Relaxed structures: ZrRuSi

In ZrRuSi, a fraction x of the Ru atoms was replaced by W. Every composition used one cell of 9 atoms with 3 of these sites, and the atoms and the lattice relaxed.

ZrRuSi (P-62m), unstable to distortion according to a learned potential, relaxed in PBE:
{"group": "P-62m", "cell": {"a": 6.709, "c": 3.702}, "sites": [["Ru", "3f", 0, 0.2443, 0], ["Si", "1b", 0, 0, 0.5], ["Si", "2c", "1/3", "2/3", 0], ["Zr", "3g", 0, 0.5851, 0.5]]}

ZrWSi (P-62m), relaxed in PBE:
{"group": "P-62m", "cell": {"a": 7.072, "c": 3.511}, "sites": [["Si", "1b", 0, 0, 0.5], ["Si", "2c", "1/3", "2/3", 0], ["W", "3f", 0, 0.2555, 0], ["Zr", "3g", 0, 0.5996, 0.5]]}
